Crystal record: Sr2Zr2O3Se3 (Pmmm)

Sr2Zr2O3Se3 was derived from Sr2Ti2O3S3 (Pmmm; itself made from BaTiO3 by substitution) by replacing Ti by Zr, then replacing S by Se.

Method
We optimised the atoms and lattice with plane-wave PBE in VASP, keeping the symmetry. We then ran the hybrid PBE0@PBE (GPAW) and LAK (VASP) on the result. For comparison we relaxed it with the machine-learned potential SevenNet-0.

Computing times, on virtual CPUs of a shared server
Method | k-points | One run
PBE (VASP) | 5×6×3 | not given
LAK (VASP) | 5×6×3 | not given
PBE0@PBE (GPAW) | 3×3×2 | 2.6 min on 4 CPUs
SevenNet-0 | n/a | under 1 s on 1 CPU
One run is the wall time to compute the 10-atom cell from scratch, at fixed geometry with those k-points, plus any analysis of its bands, orbitals and charges, which differs between methods.

A machine-learned potential finds that this structure, once disturbed, distorts and gains at least 207 meV per atom. The PBE0@PBE k-mesh misses a band edge, which was reached by a step of 0.40 eV along the PBE bands.

Structure
The crystal is orthorhombic (Pmmm). Its primitive cell in POSCAR format:
Sr2Zr2O3Se3
1.0
5.3922 0 0
0 4.9494 0
0 0 8.1354
O Se Zr Sr
3 3 2 2
Direct
0 0 0.248
0 0.5 0
0 0 0.752
0.5 0 0
0.5 0 0.5
0 0.5 0.5
0 0 0
0 0 0.5
0.5 0.5 0.243
0.5 0.5 0.757

Stability
At 0 K, SevenNet-0 finds it unstable, with imaginary vibration at the zone centre (down to 373i cm⁻¹).

Properties
Property | Method and value
Band gap (eV) | PBE gives 0.68, PBE0@PBE gives 2.55, LAK gives 1.22
Formation energy (eV/atom) | PBE gives −2.152, SevenNet-0 gives −2.154
Volume per atom (Å³) | PBE gives 21.71, SevenNet-0 gives 21.79
Harmonic-mean hole mass (m_e) | PBE gives 0.51

In PBE the gap is indirect; the valence edge is mainly Se p; the conduction edge is mainly Zr d.